Relaxed structures: Ga2SeS

One point defect at a time was put into a sheet of Ga2SeS: Ga vacancy (next to 1 Ga and 3 S); Ga vacancy (next to 1 Ga and 3 Se); S-on-Ga antisite (next to 1 Ga and 3 Se). The perfect cell has 36 atoms. Its lattice was held, and the atoms relaxed.

A neutral Ga vacancy (next to 1 Ga and 3 S) in a sheet of Ga2SeS, 36-atom cell, spin-polarized, relaxed in PBEsol (GPAW):
35
Lattice="11.0063 0 0 -5.5031 9.5317 0 0 0 17.7302" pbc="T T F"
Se 3.668 2.118 6.419
Se 7.338 2.118 6.419
Se -1.814 5.307 6.381
Se 1.814 5.307 6.381
Se 5.503 5.296 6.419
Se 0 8.45 6.381
Se 0 1.837 7.033
Se -3.912 8.613 7.033
Se 3.912 8.613 7.033
Ga 3.739 0.023 7.678
Ga 7.267 0.023 7.678
Ga 1.889 3.227 7.678
Ga 5.503 3.177 7.656
Ga 9.117 3.227 7.678
Ga 3.653 6.283 7.678
Ga 7.353 6.283 7.678
Ga 0 6.354 7.658
Ga 0 0 9.082
Ga 3.708 0.005 10.123
Ga 7.298 0.005 10.123
Ga 1.858 3.209 10.123
Ga 5.503 3.177 10.11
Ga 9.148 3.209 10.123
Ga 3.653 6.318 10.123
Ga 7.353 6.318 10.123
Ga 0 6.354 10.122
S 0 1.928 10.78
S -3.833 8.568 10.78
S 3.833 8.568 10.78
S 3.676 2.123 11.185
S 7.33 2.123 11.185
S -1.813 5.307 11.225
S 1.813 5.307 11.225
S 5.503 5.287 11.185
S 0 8.448 11.225

A neutral Ga vacancy (next to 1 Ga and 3 Se) in a sheet of Ga2SeS, 36-atom cell, spin-polarized, relaxed in PBEsol (GPAW):
35
Lattice="11.0063 0 0 -5.5031 9.5317 0 0 0 17.7302" pbc="T T F"
Se 3.719 2.158 6.417
Se -1.766 5.346 6.408
Se 7.368 2.09 6.528
Se 0.031 2.169 6.465
Se 5.485 5.352 6.528
Se 1.963 5.488 6.543
Se -3.618 8.49 6.465
Se 0.222 8.503 6.543
Ga 3.72 0.009 7.592
Ga -1.779 3.217 7.642
Ga 1.859 3.233 7.592
Ga -3.616 6.398 7.642
Ga 5.51 3.192 7.709
Ga 0.021 6.377 7.728
Se 4.361 8.883 7.671
Ga 7.428 0.08 7.927
Ga 3.774 6.409 7.927
Ga 3.602 0.002 10.03
Ga 1.793 3.134 10.03
Ga 5.156 9.342 10.016
Ga 9.052 3.189 10.076
Ga 7.278 6.261 10.076
Ga 5.437 3.15 10.161
Ga -0.084 6.317 10.177
Ga 3.559 6.233 10.341
Ga 1.666 9.513 10.341
S -0.108 1.961 10.92
S -3.868 8.474 10.92
S 3.579 2.077 11.173
S -1.912 5.261 11.231
S 7.273 2.151 11.276
S 1.684 5.165 11.277
S 5.49 5.239 11.276
S -0.198 8.424 11.277
S 3.5 8.386 11.363

A neutral S-on-Ga antisite (next to 1 Ga and 3 Se) in a sheet of Ga2SeS, 36-atom cell, relaxed in PBEsol (GPAW):
36
Lattice="11.0063 0 0 -5.5031 9.5317 0 0 0 17.7302" pbc="T T F"
Se -3.326 8.22 6.062
Se 3.56 8.434 6.251
Se -0.013 8.425 6.408
Se 3.583 2.089 6.523
Se 7.309 2.103 6.508
Se -1.745 5.08 6.518
Se 1.818 5.232 6.467
Se 5.496 5.27 6.453
Se -0.053 1.716 6.928
Ga -3.614 6.365 7.561
Ga 3.671 6.455 7.59
Ga -1.956 9.443 7.641
Ga 1.893 9.465 7.634
Ga 5.45 3.163 7.692
Ga 0.009 6.34 7.675
Ga 1.786 3.177 7.777
Ga 9.086 3.071 7.881
S 0.627 0.181 8.403
Ga -3.706 6.421 10.031
Ga 3.658 6.429 10.048
Ga 7.289 0.035 10.094
Ga 5.451 3.196 10.128
Ga -0.011 6.39 10.119
Ga -1.885 9.525 10.089
Ga 1.789 3.234 10.213
Ga 9.084 3.226 10.299
Ga -0.042 0.209 10.576
S 5.48 5.352 11.114
S 3.627 2.109 11.183
S -1.894 5.399 11.191
S 1.85 5.39 11.196
S -0.029 8.503 11.176
S 3.601 8.522 11.229
S 7.238 2.116 11.254
S -3.683 8.477 11.252
S -0.047 2.339 11.469
